Crystal record: Sn5GeSi3C3 (Cm)

Sn5GeSi3C3 was built from Ge2SiC (R3m; itself made from C by substitution) by replacing 83.3% of the Ge by Sn in an ordered pattern.

Method
The geometry is from r2SCAN (500 eV cutoff) under symmetry constraints. Values from the hybrid HSE06 and PBEsol follow a separate relaxation.

Computing times, on virtual CPUs of a shared AMD EPYC server
Method | k-points | One run
r2SCAN | 6×6×5 | 2.6 min on 1 CPU
PBEsol | 6×6×5 | 90 s on 1 CPU
r2SCAN (second run) | 6×6×5 | 2.8 min on 4 CPUs
HSE06 | 6×6×5 | 1.7 min on 8 CPUs
One run is the wall time to compute the 12-atom cell from scratch, at fixed geometry with those k-points, plus any analysis of its bands, orbitals and charges, which differs between methods.

The formation energy's elemental references include diamond-cubic C. The hardness isn't simulated, but is estimated as 0.151 times the shear modulus, by Teter's empirical rule. In tests on known covalent crystals, that was typically within 20% of the measured hardness, and at times 50% off. It leaves out the hardening of real samples by alloying, dopants and other defects. HSE06 tends to make a metal's bands too wide and its moments too large, so a GGA is often nearer to measurement.

Structure
The crystal is monoclinic, Cm (No. 8), with a = 6.672 Å, b = 11.555 Å, c = 6.770 Å, β = 109.1°. Its sites are C 2a (0.006, 0, 0.020), 4b (0.001, 0.3324, 0.001); Si 2a (0.478, 0, 0.495), 4b (0.009, 0.1554, 0.498); Sn 2a (0.633, 0, 0.904), 4b (0.136, 0.1652, 0.904), 4b (0.115, 0.3323, 0.345); Ge 2a (0.111, 0, 0.335).

Stability
At 0 K, r2SCAN finds no imaginary vibration at the zone centre. In r2SCAN it is unstable against its elements.

Properties
Property | r2SCAN | HSE06 | PBEsol
Formation energy (eV/atom) | 0.606 | 0.658 | 0.615
Volume per atom (Å³) | 20.55 | 20.34 | 20.32
Bulk modulus (GPa) | n/a | n/a | 84
Vickers hardness estimate (GPa) | n/a | n/a | 6.9

It has no band gap in r2SCAN. It has none in HSE06 either. The machine-learned potential MACE-MPA-0 disagrees on the Vickers hardness estimate, giving 5.1 GPa.